Relaxed structures: CdHfO3

In CdHfO3, every Cd atom was replaced by Mg, Zn or Pb. Each began in the structure of CdHfO3, and the atoms and the lattice relaxed within its symmetry.

ZnHfO3 (Cm), relaxed in PBE:
{"group": "Cm", "cell": {"a": 13.873, "b": 3.336, "c": 5.426, "beta": 98.67}, "sites": [["Hf", "2a", 0.0614, 0, 0.3435], ["Hf", "2a", 0.3263, 0, 0.2902], ["O", "2a", 0.0669, 0.5, 0.5538], ["O", "2a", 0.0939, 0, 0.9858], ["O", "2a", 0.2081, 0, 0.444], ["O", "2a", 0.2893, 0.5, 0.0478], ["O", "2a", 0.4005, 0.5, 0.4992], ["O", "2a", 0.4565, 0, 0.1066], ["Zn", "2a", 0.1556, 0.5, 0.8705], ["Zn", "2a", 0.4417, 0.5, 0.8585]]}

PbHfO3 (Cm), relaxed in PBE:
{"group": "Cm", "cell": {"a": 14.59, "b": 3.287, "c": 6.142, "beta": 91.85}, "sites": [["Hf", "2a", 0.0572, 0, 0.6695], ["Hf", "2a", 0.3239, 0, 0.6938], ["O", "2a", 0.0461, 0.5, 0.4551], ["O", "2a", 0.1066, 0, 0.9941], ["O", "2a", 0.1906, 0, 0.5955], ["O", "2a", 0.3081, 0.5, 0.9189], ["O", "2a", 0.3617, 0.5, 0.5059], ["O", "2a", 0.4693, 0, 0.8222], ["Pb", "2a", 0.1867, 0.5, 0.1998], ["Pb", "2a", 0.4498, 0.5, 0.1451]]}

MgHfO3 (Cm), held on the lattice of CdHfO3, relaxed in PBE:
{"group": "Cm", "cell": {"a": 13.885, "b": 3.305, "c": 5.621, "beta": 90.26}, "sites": [["Hf", "2a", 0.0543, 0, 0.6626], ["Hf", "2a", 0.323, 0, 0.7104], ["Mg", "2a", 0.1636, 0.5, 0.1834], ["Mg", "2a", 0.4456, 0.5, 0.1377], ["O", "2a", 0.0487, 0.5, 0.4368], ["O", "2a", 0.1118, 0, 0.0011], ["O", "2a", 0.1984, 0, 0.5221], ["O", "2a", 0.3009, 0.5, 0.9514], ["O", "2a", 0.3898, 0.5, 0.5092], ["O", "2a", 0.4639, 0, 0.8853]]}
